Relaxed structures: PdSi3P2

In PdSi3P2, one Si atom in 18 (site 6 of 6) was replaced by Ge, As or In. All runs used one cell of 36 atoms, in which the atoms and the lattice relaxed.

PdSi3P2 (P1), relaxed in TM (VASP):
36
Lattice="6.4987 -5.2476 0.0032 -4.3368 0.4155 -8.0321 7.8833 5.2332 0.0022" pbc="T T T"
Si 4.492 -1.65 -7.115
Si -0.302 -1.646 -7.117
Si 2.788 3.592 -7.117
Si -0.965 1.599 -6.44
Si 3.829 1.594 -6.438
Si 8.623 1.589 -6.437
Si 1.816 0.448 -6.043
Si 6.61 0.443 -6.041
Si -2.978 0.452 -6.044
P 2.954 -1.441 -5.416
P 7.748 -1.446 -5.414
P 6.043 3.797 -5.415
Pd 0.474 1.684 -4.472
Pd 5.268 1.679 -4.47
Pd 10.062 1.674 -4.469
Si -0.485 -0.398 -3.922
Si 4.309 -0.402 -3.92
Si 9.103 -0.407 -3.918
P 5.461 -2.188 -3.176
P 3.756 3.055 -3.177
P 8.55 3.05 -3.176
Si 3.723 -3.511 -2.593
Si 2.019 1.732 -2.595
Si 6.813 1.727 -2.593
P 3.244 -0.025 -1.94
P 8.038 -0.03 -1.938
P 12.832 -0.035 -1.936
Si 1.509 -1.326 -1.292
Si 6.303 -1.331 -1.29
Si 11.097 -1.336 -1.288
P 7.485 -3.1 -0.605
P 5.78 2.143 -0.606
P 10.574 2.138 -0.604
Pd 6.494 -5.242 -0.003
Pd 4.79 0 -0.005
Pd 9.584 -0.004 -0.003

Ge substituting for Si (site 6 of 6) in PdSi3P2 (P1), 1 in 18, relaxed in r2SCAN (VASP):
36
Lattice="6.5709 -5.2761 0.008 -4.3889 0.4201 -8.0909 7.9813 5.2746 -0.0004" pbc="T T T"
Pd 0.466 0.414 -8.079
Pd 5.314 0.412 -8.074
Pd 3.593 5.685 -8.082
Si -0.323 -1.664 -7.187
Si 4.518 -1.668 -7.183
Si 2.794 3.613 -7.184
Si -0.972 1.622 -6.489
Si 3.879 1.63 -6.496
Si 8.734 1.621 -6.497
Si -2.996 0.467 -6.09
Si 1.855 0.464 -6.091
Si 6.712 0.479 -6.088
P 2.966 -1.457 -5.49
P 6.147 3.856 -5.451
P 7.85 -1.426 -5.437
Pd 0.486 1.688 -4.511
Pd 5.35 1.75 -4.532
Pd 10.178 1.686 -4.507
Si -0.485 -0.398 -3.923
Ge 4.367 -0.4 -3.94
Si 9.206 -0.399 -3.918
P 5.533 -2.242 -3.164
P 3.792 3.088 -3.195
P 8.65 3.082 -3.186
Si 3.767 -3.543 -2.61
Si 2.054 1.741 -2.615
Si 6.903 1.754 -2.619
P 3.25 -0.011 -1.905
P 8.11 -0.013 -1.948
P 12.963 -0.027 -1.943
Si 1.522 -1.34 -1.298
Si 6.38 -1.339 -1.299
Si 11.223 -1.34 -1.3
P 7.569 -3.112 -0.627
P 5.843 2.165 -0.632
P 10.694 2.161 -0.624

Ge substituting for Si (site 6 of 6) in PdSi3P2 (P1), 1 in 18, relaxed in PBEsol (VASP):
36
Lattice="6.5207 -5.2516 -0.0011 -4.3497 0.4113 -8.0671 7.9148 5.2431 0.0011" pbc="T T T"
Si 4.499 -1.656 -7.167
Si -0.304 -1.647 -7.164
Si 2.783 3.601 -7.158
Si -0.95 1.607 -6.466
Si 3.862 1.613 -6.477
Si 8.678 1.602 -6.479
Si -2.988 0.462 -6.074
Si 1.826 0.458 -6.078
Si 6.643 0.47 -6.077
P 2.926 -1.473 -5.488
P 7.773 -1.442 -5.432
P 6.083 3.815 -5.44
Pd 0.488 1.686 -4.493
Pd 5.311 1.741 -4.515
Pd 10.1 1.681 -4.493
Si -0.472 -0.395 -3.925
Ge 4.334 -0.406 -3.948
Si 9.139 -0.402 -3.925
P 5.509 -2.244 -3.168
P 8.6 3.05 -3.189
P 3.781 3.056 -3.196
Si 3.731 -3.532 -2.61
Si 2.031 1.728 -2.612
Si 6.84 1.737 -2.617
P 3.243 -0.023 -1.894
P 8.064 -0.027 -1.935
P 12.88 -0.045 -1.932
Si 1.5 -1.335 -1.287
Si 6.318 -1.335 -1.287
Si 11.123 -1.339 -1.294
P 7.508 -3.117 -0.62
P 5.793 2.136 -0.617
P 10.606 2.129 -0.61
Pd 6.512 -5.246 -0.009
Pd 4.806 0.009 -0.007
Pd 9.615 0.001 -0.006

As substituting for Si (site 6 of 6) in PdSi3P2 (P1), 1 in 18, relaxed in r2SCAN (VASP):
36
Lattice="6.5913 -5.2887 -0.0051 -4.3804 0.4285 -8.0712 8.0081 5.2896 -0.028" pbc="T T T"
Pd 0.495 0.425 -8.08
Pd 5.357 0.422 -8.082
Si -0.294 -1.66 -7.174
Si 4.574 -1.665 -7.188
Si 2.825 3.641 -7.19
Si -0.961 1.62 -6.486
Si 8.797 1.639 -6.533
Si 3.916 1.661 -6.521
Si -2.993 0.465 -6.078
Si 1.89 0.495 -6.083
Si 6.78 0.504 -6.113
P 2.983 -1.471 -5.494
P 7.892 -1.422 -5.461
P 6.18 3.854 -5.478
Pd 0.489 1.698 -4.506
Pd 10.225 1.701 -4.532
Pd 5.382 1.761 -4.544
Si -0.487 -0.401 -3.921
As 4.378 -0.419 -3.92
Si 9.243 -0.396 -3.945
P 5.541 -2.265 -3.156
P 3.811 3.103 -3.205
P 8.685 3.099 -3.217
Si 3.765 -3.573 -2.605
Si 2.068 1.762 -2.629
Si 6.942 1.771 -2.635
P 8.139 -0.004 -1.975
P 13.007 -0.028 -1.98
P 3.249 -0.004 -1.884
Si 1.524 -1.356 -1.295
Si 6.414 -1.325 -1.306
Si 11.263 -1.339 -1.323
P 5.867 2.178 -0.651
P 7.594 -3.115 -0.646
P 10.73 2.166 -0.648
Pd 8.016 5.279 -0.031

As substituting for Si (site 6 of 6) in PdSi3P2 (P1), 1 in 18, relaxed in PBEsol (VASP):
36
Lattice="6.5395 -5.2617 -0.0149 -4.3421 0.4163 -8.0425 7.9427 5.2595 -0.0241" pbc="T T T"
Si 4.551 -1.652 -7.166
Si 2.815 3.63 -7.156
Si -0.274 -1.642 -7.147
Si -0.943 1.603 -6.46
Si 3.899 1.644 -6.498
Si 8.741 1.622 -6.511
Si -2.984 0.456 -6.059
Si 1.861 0.49 -6.066
Si 6.71 0.495 -6.097
P 2.938 -1.487 -5.492
P 7.81 -1.438 -5.451
P 6.114 3.81 -5.461
Pd 0.488 1.696 -4.485
Pd 5.34 1.746 -4.52
Pd 10.148 1.693 -4.513
Si 9.175 -0.396 -3.951
Si -0.474 -0.398 -3.924
As 4.346 -0.419 -3.925
P 5.517 -2.27 -3.157
P 3.802 3.073 -3.204
P 8.636 3.067 -3.219
Si 3.729 -3.562 -2.603
Si 2.044 1.751 -2.623
Si 6.879 1.755 -2.628
P 8.095 -0.017 -1.958
P 12.924 -0.046 -1.968
P 3.239 -0.011 -1.868
Si 1.501 -1.353 -1.283
Si 6.353 -1.321 -1.293
Si 11.162 -1.337 -1.313
P 7.531 -3.119 -0.636
P 5.818 2.149 -0.631
P 10.643 2.136 -0.628
Pd -0.002 0.006 -0.023
Pd 4.828 0.013 -0.026
Pd 9.648 0.006 -0.034

As substituting for Si (site 6 of 6) in PdSi3P2 (P1), 1 in 18, relaxed in TM (VASP):
36
Lattice="6.5239 -5.2687 -0.0096 -4.3308 0.4261 -8.0242 7.9147 5.2554 -0.0267" pbc="T T T"
Si 4.55 -1.654 -7.137
Si -0.266 -1.637 -7.122
Si 2.813 3.636 -7.133
Si 3.875 1.646 -6.481
Si 8.704 1.621 -6.494
Si -0.955 1.601 -6.442
Si 6.694 0.489 -6.081
Si -2.978 0.452 -6.043
Si 1.858 0.486 -6.047
P 2.931 -1.483 -5.484
P 6.09 3.81 -5.459
P 7.786 -1.438 -5.444
Pd 0.483 1.69 -4.473
Pd 5.322 1.737 -4.509
Pd 10.114 1.681 -4.5
Si -0.482 -0.401 -3.923
As 4.327 -0.427 -3.92
Si 9.143 -0.407 -3.948
P 3.779 3.08 -3.195
P 8.598 3.073 -3.211
P 5.49 -2.266 -3.139
Si 3.717 -3.563 -2.584
Si 2.038 1.754 -2.61
Si 6.859 1.756 -2.614
P 12.879 -0.052 -1.975
P 8.068 -0.018 -1.969
P 3.226 -0.01 -1.877
Si 1.503 -1.351 -1.283
Si 6.344 -1.322 -1.289
Si 11.136 -1.345 -1.308
P 7.519 -3.111 -0.628
P 10.613 2.142 -0.623
P 5.808 2.158 -0.626
Pd 0.001 0.006 -0.022
Pd 4.818 0.009 -0.021
Pd 9.622 -0.004 -0.027

In substituting for Si (site 6 of 6) in PdSi3P2 (P1), 1 in 18, relaxed in r2SCAN (VASP):
36
Lattice="6.5811 -5.3243 0.0259 -4.395 0.452 -8.1246 7.9801 5.3058 -0.0129" pbc="T T T"
Pd 5.313 0.437 -8.103
Pd 10.151 0.425 -8.086
Pd 0.468 0.461 -8.103
Si 4.52 -1.666 -7.228
Si -0.315 -1.634 -7.231
Si 2.782 3.66 -7.219
Si -0.959 1.693 -6.519
Si 3.896 1.674 -6.514
Si 8.73 1.666 -6.533
Si -2.99 0.528 -6.107
Si 1.876 0.462 -6.124
Si 6.69 0.519 -6.076
P 2.864 -1.527 -5.651
P 7.839 -1.425 -5.457
P 6.175 3.97 -5.508
Pd 5.397 1.917 -4.577
Pd 0.526 1.677 -4.524
Pd 10.166 1.685 -4.517
In 4.405 -0.388 -4.021
Si -0.457 -0.393 -3.923
Si 9.2 -0.418 -3.918
P 3.781 3.106 -3.218
P 8.658 3.101 -3.189
P 5.591 -2.362 -3.131
Si 3.784 -3.588 -2.595
Si 2.064 1.727 -2.607
Si 6.899 1.77 -2.636
P 8.088 -0.021 -1.959
P 12.952 -0.061 -1.94
P 3.206 -0.013 -1.826
Si 1.506 -1.356 -1.268
Si 6.378 -1.382 -1.282
Si 11.217 -1.377 -1.29
P 7.583 -3.148 -0.622
P 5.835 2.174 -0.641
P 10.688 2.166 -0.627

In substituting for Si (site 6 of 6) in PdSi3P2 (P1), 1 in 18, relaxed in PBEsol (VASP):
36
Lattice="6.5174 -5.2962 0.0159 -4.3493 0.4383 -8.104 7.9014 5.276 -0.0078" pbc="T T T"
Pd 10.046 0.43 -8.089
Si 4.496 -1.655 -7.213
Si -0.296 -1.62 -7.213
Si 2.766 3.648 -7.193
Si -0.927 1.676 -6.492
Si 3.873 1.657 -6.493
Si 8.663 1.65 -6.511
Si -2.976 0.526 -6.096
Si 1.84 0.459 -6.116
Si 6.607 0.507 -6.068
P 2.805 -1.552 -5.663
P 7.744 -1.442 -5.451
P 6.101 3.93 -5.496
Pd 5.347 1.905 -4.557
Pd 0.528 1.678 -4.508
Pd 10.069 1.678 -4.494
In 4.352 -0.406 -4.045
Si -0.444 -0.39 -3.926
Si 9.112 -0.417 -3.923
P 3.763 3.079 -3.216
P 8.592 3.069 -3.188
P 5.554 -2.357 -3.132
Si 3.737 -3.576 -2.595
Si 2.039 1.712 -2.608
Si 6.822 1.754 -2.628
P 12.848 -0.076 -1.926
P 8.03 -0.033 -1.938
P 3.201 -0.03 -1.828
Si 1.482 -1.351 -1.259
Si 6.306 -1.377 -1.266
Si 11.094 -1.372 -1.282
P 7.513 -3.153 -0.614
P 5.775 2.147 -0.619
P 10.582 2.136 -0.608
Pd 4.806 0.024 0.003
Pd 9.601 0 0

In substituting for Si (site 6 of 6) in PdSi3P2 (P1), 1 in 18, relaxed in TM (VASP):
36
Lattice="6.4962 -5.3048 0.0206 -4.3347 0.4469 -8.0938 7.8661 5.2727 -0.0089" pbc="T T T"
Pd 10.005 0.429 -8.073
Pd 0.456 0.468 -8.084
Si 4.489 -1.657 -7.193
Si -0.289 -1.617 -7.198
Si 2.762 3.652 -7.176
Si 8.614 1.649 -6.497
Si -0.938 1.679 -6.479
Si 3.849 1.658 -6.478
Si -2.97 0.527 -6.088
Si 1.836 0.452 -6.105
Si 6.58 0.497 -6.055
P 2.785 -1.558 -5.672
P 6.07 3.937 -5.501
P 7.714 -1.442 -5.45
Pd 0.525 1.672 -4.5
Pd 10.025 1.666 -4.482
Pd 5.329 1.903 -4.546
In 4.331 -0.41 -4.055
Si -0.45 -0.394 -3.928
Si 9.072 -0.431 -3.922
P 3.738 3.084 -3.208
P 8.546 3.073 -3.179
P 5.529 -2.358 -3.118
Si 3.725 -3.578 -2.579
Si 2.029 1.711 -2.598
Si 6.795 1.751 -2.613
P 12.791 -0.083 -1.935
P 7.995 -0.038 -1.948
P 3.185 -0.03 -1.833
Si 1.48 -1.351 -1.257
Si 6.289 -1.382 -1.26
Si 11.058 -1.383 -1.278
P 7.497 -3.148 -0.609
P 10.543 2.142 -0.604
P 5.76 2.157 -0.613
Pd 9.567 -0.009 0.006
